Relaxed structures: RuRhZnSn

In RuRhZnSn, every Rh atom was replaced by Cu, Ag or Au. Each began in the structure of RuRhZnSn, and the atoms and the lattice relaxed within its symmetry.

RuRhZnSn (F-43m), relaxed in optB88-vdW (VASP):
{"group": "F-43m", "cell": {"a": 6.256}, "sites": [["Rh", "4b", 0, 0, 0.5], ["Ru", "4a", 0, 0, 0], ["Sn", "4d", 0.25, 0.25, 0.75], ["Zn", "4c", 0.25, 0.25, 0.25]]}

RuRhZnSn (F-43m), relaxed in OFR2 (VASP):
{"group": "F-43m", "cell": {"a": 6.179}, "sites": [["Rh", "4b", 0, 0, 0.5], ["Ru", "4a", 0, 0, 0], ["Sn", "4d", 0.25, 0.25, 0.75], ["Zn", "4c", 0.25, 0.25, 0.25]]}

RuRhZnSn (F-43m), relaxed in r2SCAN+SOC (our DFT code):
{"group": "F-43m", "cell": {"a": 6.195}, "sites": [["Rh", "4b", 0, 0, 0.5], ["Ru", "4a", 0, 0, 0], ["Sn", "4d", 0.25, 0.25, 0.75], ["Zn", "4c", 0.25, 0.25, 0.25]]}

RuRhZnSn (F-43m), relaxed in HSEsol (our DFT code):
{"group": "F-43m", "cell": {"a": 6.132}, "sites": [["Rh", "4b", 0, 0, 0.5], ["Ru", "4a", 0, 0, 0], ["Sn", "4d", 0.25, 0.25, 0.75], ["Zn", "4c", 0.25, 0.25, 0.25]]}

RuCuZnSn (F-43m), unstable to distortion according to a learned potential, relaxed in PBEsol (our DFT code):
{"group": "F-43m", "cell": {"a": 6.168}, "sites": [["Cu", "4b", 0, 0, 0.5], ["Ru", "4a", 0, 0, 0], ["Sn", "4d", 0.25, 0.25, 0.75], ["Zn", "4c", 0.25, 0.25, 0.25]]}

RuCuZnSn (F-43m), unstable to distortion according to a learned potential, relaxed in optB88-vdW (VASP):
{"group": "F-43m", "cell": {"a": 6.266}, "sites": [["Cu", "4b", 0, 0, 0.5], ["Ru", "4a", 0, 0, 0], ["Sn", "4d", 0.25, 0.25, 0.75], ["Zn", "4c", 0.25, 0.25, 0.25]]}

RuCuZnSn (F-43m), unstable to distortion according to a learned potential, relaxed in OFR2 (VASP):
{"group": "F-43m", "cell": {"a": 6.175}, "sites": [["Cu", "4b", 0, 0, 0.5], ["Ru", "4a", 0, 0, 0], ["Sn", "4d", 0.25, 0.25, 0.75], ["Zn", "4c", 0.25, 0.25, 0.25]]}

RuCuZnSn (F-43m), unstable to distortion according to a learned potential, relaxed in r2SCAN+SOC (our DFT code):
{"group": "F-43m", "cell": {"a": 6.194}, "sites": [["Cu", "4b", 0, 0, 0.5], ["Ru", "4a", 0, 0, 0], ["Sn", "4d", 0.25, 0.25, 0.75], ["Zn", "4c", 0.25, 0.25, 0.25]]}

RuCuZnSn (F-43m), unstable to distortion according to a learned potential, relaxed in HSEsol (our DFT code):
{"group": "F-43m", "cell": {"a": 6.147}, "sites": [["Cu", "4b", 0, 0, 0.5], ["Ru", "4a", 0, 0, 0], ["Sn", "4d", 0.25, 0.25, 0.75], ["Zn", "4c", 0.25, 0.25, 0.25]]}

RuCuZnSn (F-43m), unstable to distortion according to a learned potential, relaxed in HSE06 (our DFT code):
{"group": "F-43m", "cell": {"a": 6.209}, "sites": [["Cu", "4b", 0, 0, 0.5], ["Ru", "4a", 0, 0, 0], ["Sn", "4d", 0.25, 0.25, 0.75], ["Zn", "4c", 0.25, 0.25, 0.25]]}

RuAgZnSn (F-43m), unstable to distortion according to a learned potential, relaxed in PBEsol (our DFT code):
{"group": "F-43m", "cell": {"a": 6.344}, "sites": [["Ag", "4b", 0, 0, 0.5], ["Ru", "4a", 0, 0, 0], ["Sn", "4d", 0.25, 0.25, 0.75], ["Zn", "4c", 0.25, 0.25, 0.25]]}

RuAgZnSn (F-43m), unstable to distortion according to a learned potential, relaxed in optB88-vdW (VASP):
{"group": "F-43m", "cell": {"a": 6.449}, "sites": [["Ag", "4b", 0, 0, 0.5], ["Ru", "4a", 0, 0, 0], ["Sn", "4d", 0.25, 0.25, 0.75], ["Zn", "4c", 0.25, 0.25, 0.25]]}

RuAgZnSn (F-43m), unstable to distortion according to a learned potential, relaxed in OFR2 (VASP):
{"group": "F-43m", "cell": {"a": 6.351}, "sites": [["Ag", "4b", 0, 0, 0.5], ["Ru", "4a", 0, 0, 0], ["Sn", "4d", 0.25, 0.25, 0.75], ["Zn", "4c", 0.25, 0.25, 0.25]]}

RuAgZnSn (F-43m), unstable to distortion according to a learned potential, relaxed in r2SCAN+SOC (our DFT code):
{"group": "F-43m", "cell": {"a": 6.379}, "sites": [["Ag", "4b", 0, 0, 0.5], ["Ru", "4a", 0, 0, 0], ["Sn", "4d", 0.25, 0.25, 0.75], ["Zn", "4c", 0.25, 0.25, 0.25]]}

RuAgZnSn (F-43m), unstable to distortion according to a learned potential, relaxed in HSEsol (our DFT code):
{"group": "F-43m", "cell": {"a": 6.317}, "sites": [["Ag", "4b", 0, 0, 0.5], ["Ru", "4a", 0, 0, 0], ["Sn", "4d", 0.25, 0.25, 0.75], ["Zn", "4c", 0.25, 0.25, 0.25]]}

RuAgZnSn (F-43m), unstable to distortion according to a learned potential, relaxed in HSE06 (our DFT code):
{"group": "F-43m", "cell": {"a": 6.382}, "sites": [["Ag", "4b", 0, 0, 0.5], ["Ru", "4a", 0, 0, 0], ["Sn", "4d", 0.25, 0.25, 0.75], ["Zn", "4c", 0.25, 0.25, 0.25]]}

RuAuZnSn (F-43m), unstable to distortion according to a learned potential, relaxed in PBEsol (our DFT code):
{"group": "F-43m", "cell": {"a": 6.361}, "sites": [["Au", "4b", 0, 0, 0.5], ["Ru", "4a", 0, 0, 0], ["Sn", "4d", 0.25, 0.25, 0.75], ["Zn", "4c", 0.25, 0.25, 0.25]]}

RuAuZnSn (F-43m), unstable to distortion according to a learned potential, relaxed in optB88-vdW (VASP):
{"group": "F-43m", "cell": {"a": 6.469}, "sites": [["Au", "4b", 0, 0, 0.5], ["Ru", "4a", 0, 0, 0], ["Sn", "4d", 0.25, 0.25, 0.75], ["Zn", "4c", 0.25, 0.25, 0.25]]}

RuAuZnSn (F-43m), unstable to distortion according to a learned potential, relaxed in OFR2 (VASP):
{"group": "F-43m", "cell": {"a": 6.366}, "sites": [["Au", "4b", 0, 0, 0.5], ["Ru", "4a", 0, 0, 0], ["Sn", "4d", 0.25, 0.25, 0.75], ["Zn", "4c", 0.25, 0.25, 0.25]]}

RuAuZnSn (F-43m), unstable to distortion according to a learned potential, relaxed in r2SCAN+SOC (our DFT code):
{"group": "F-43m", "cell": {"a": 6.384}, "sites": [["Au", "4b", 0, 0, 0.5], ["Ru", "4a", 0, 0, 0], ["Sn", "4d", 0.25, 0.25, 0.75], ["Zn", "4c", 0.25, 0.25, 0.25]]}

RuAuZnSn (F-43m), unstable to distortion according to a learned potential, relaxed in HSEsol (our DFT code):
{"group": "F-43m", "cell": {"a": 6.326}, "sites": [["Au", "4b", 0, 0, 0.5], ["Ru", "4a", 0, 0, 0], ["Sn", "4d", 0.25, 0.25, 0.75], ["Zn", "4c", 0.25, 0.25, 0.25]]}

RuAuZnSn (F-43m), unstable to distortion according to a learned potential, relaxed in HSE06 (our DFT code):
{"group": "F-43m", "cell": {"a": 6.387}, "sites": [["Au", "4b", 0, 0, 0.5], ["Ru", "4a", 0, 0, 0], ["Sn", "4d", 0.25, 0.25, 0.75], ["Zn", "4c", 0.25, 0.25, 0.25]]}

RuAgZnSn (F-43m), held on the lattice of RuRhZnSn, relaxed in r2SCAN (our DFT code):
{"group": "F-43m", "cell": {"a": 6.195}, "sites": [["Ag", "4b", 0, 0, 0.5], ["Ru", "4a", 0, 0, 0], ["Sn", "4d", 0.25, 0.25, 0.75], ["Zn", "4c", 0.25, 0.25, 0.25]]}

RuAgZnSn (F-43m), held on the lattice of RuRhZnSn, relaxed in PBEsol (our DFT code):
{"group": "F-43m", "cell": {"a": 6.171}, "sites": [["Ag", "4b", 0, 0, 0.5], ["Ru", "4a", 0, 0, 0], ["Sn", "4d", 0.25, 0.25, 0.75], ["Zn", "4c", 0.25, 0.25, 0.25]]}

RuAgZnSn (F-43m), held on the lattice of RuRhZnSn, relaxed in optB88-vdW (VASP):
{"group": "F-43m", "cell": {"a": 6.256}, "sites": [["Ag", "4b", 0, 0, 0.5], ["Ru", "4a", 0, 0, 0], ["Sn", "4d", 0.25, 0.25, 0.75], ["Zn", "4c", 0.25, 0.25, 0.25]]}

RuAgZnSn (F-43m), held on the lattice of RuRhZnSn, relaxed in OFR2 (VASP):
{"group": "F-43m", "cell": {"a": 6.179}, "sites": [["Ag", "4b", 0, 0, 0.5], ["Ru", "4a", 0, 0, 0], ["Sn", "4d", 0.25, 0.25, 0.75], ["Zn", "4c", 0.25, 0.25, 0.25]]}

RuAgZnSn (F-43m), held on the lattice of RuRhZnSn, relaxed in r2SCAN+SOC (our DFT code):
{"group": "F-43m", "cell": {"a": 6.195}, "sites": [["Ag", "4b", 0, 0, 0.5], ["Ru", "4a", 0, 0, 0], ["Sn", "4d", 0.25, 0.25, 0.75], ["Zn", "4c", 0.25, 0.25, 0.25]]}

RuAgZnSn (F-43m), held on the lattice of RuRhZnSn, relaxed in HSEsol (our DFT code):
{"group": "F-43m", "cell": {"a": 6.132}, "sites": [["Ag", "4b", 0, 0, 0.5], ["Ru", "4a", 0, 0, 0], ["Sn", "4d", 0.25, 0.25, 0.75], ["Zn", "4c", 0.25, 0.25, 0.25]]}

RuAgZnSn (F-43m), held on the lattice of RuRhZnSn, relaxed in HSE06 (our DFT code):
{"group": "F-43m", "cell": {"a": 6.184}, "sites": [["Ag", "4b", 0, 0, 0.5], ["Ru", "4a", 0, 0, 0], ["Sn", "4d", 0.25, 0.25, 0.75], ["Zn", "4c", 0.25, 0.25, 0.25]]}
